Trigonal NdCrSO6 from first principles

The starting structure is that of NdCrTeO6 (P-31c), with Te replaced by S.

Method
VASP relaxed the atoms and the lattice in PBE+U, with PBE PAW potentials (O, S, Cr_pv, Nd_3), a 520 eV cutoff, Gaussian smearing of 0.05 eV, U = 3.7 eV on Cr d and 5×5×2 k-points along the computed cell's own vectors. r2SCAN was run once at that geometry, with no U, from the same starting spins. Its potential for Cr has the 3p shell in the core. The spins are collinear and spin–orbit coupling is left out, so no moment has an orbital part. An atom's moment is the part within a sphere round it, so the atoms' moments needn't add up to the cell's. In a test, such moments on V to Ni lay typically 0.2 to 0.4 μB from measured ordered moments. In a test, a search of spin orders like the one below ended with antiparallel spins for three in four known antiferromagnets, and with parallel ones for seven in eight ferromagnets.

Computing times, on virtual CPUs of a shared Intel Xeon server
Method | k-points | Work | Runs | Total CPU time
PBE+U (VASP) | 5×5×2 | 1 cell of 18 atoms, relaxed | 3 | 14 min
r2SCAN (VASP) | 5×5×2 | 1 cell of 18 atoms, fixed geometry | 1 | 23 min
A total includes any relaxation, mostly from another method's geometry, and further runs for band edges, spin states, other properties or references, whose cells and meshes can differ.

The 4f electrons of Nd are frozen in the core, as in Nd³⁺, so no computed moment includes theirs. By Hund's rules the free ion has 3.27 μB, from spin and orbit together, and a crystal's field can lower that. The PBE+U formation energy is against the pure elements, each relaxed by the same method but with no U on Cr. It includes the fitted corrections of Wang et al. (2021) that the Materials Project uses: −0.687 eV for each O and −1.999 eV for each Cr. In a test on known compounds, such values lay typically 0.05 eV per atom from measured enthalpies, and over 0.18 in one case of ten. It doesn't show whether the crystal is stable against other compounds.

Structure
The crystal is trigonal (P-31c). Its 18-atom cell in POSCAR format:
NdCrSO6
1.0
4.9478 0 0
-2.4739 4.2849 0
0 0 9.9408
O S Cr Nd
12 2 2 2
Direct
0.6484 0.6029 0.3486
0.9545 0.3516 0.3486
0.3971 0.0455 0.3486
0.3516 0.3971 0.6514
0.0455 0.6484 0.6514
0.6029 0.9545 0.6514
0.3971 0.3516 0.1514
0.9545 0.6029 0.1514
0.6484 0.0455 0.1514
0.6029 0.6484 0.8486
0.0455 0.3971 0.8486
0.3516 0.9545 0.8486
0.3333 0.6667 0.75
0.6667 0.3333 0.25
0.3333 0.6667 0.25
0.6667 0.3333 0.75
0 0 0.5
0 0 0

Spin moments in μB, without the 4f electrons of Nd, in the same order of atoms:
PBE+U: −0.01 −0.01 −0.01 −0.01 −0.01 −0.01 −0.01 −0.01 −0.01 −0.01 −0.01 −0.01 0.02 0.02 2.90 2.90 0.00 0.00
r2SCAN: 0.00 0.00 0.00 0.00 0.00 0.00 0.00 0.00 0.00 0.00 0.00 0.00 0.03 0.03 2.82 2.82 0.01 0.01

Results
Net spin moment of the 18-atom cell, without the 4f electrons of Nd: PBE+U gives 6.00 μB, r2SCAN gives 6.01 μB
Formation energy: PBE+U gives −2.362 eV/atom
Volume: PBE+U gives 11.71 Å³ per atom

In PBE+U the state given has parallel spins, and a gap at the computed k-points. Its spins started with sizes of 4 μB on Cr. The crystal was first relaxed from a start with parallel spins, and one other pattern of signs was then tried at that geometry. The first state is the one given. The other had antiparallel spins that cancel, and lay within 1 meV per atom of Cr of it, above or below. So small a difference leaves the true order open. The relaxation kept the symmetry of the atoms and their starting spins. Any distortions of under 0.02 Å were then averaged out.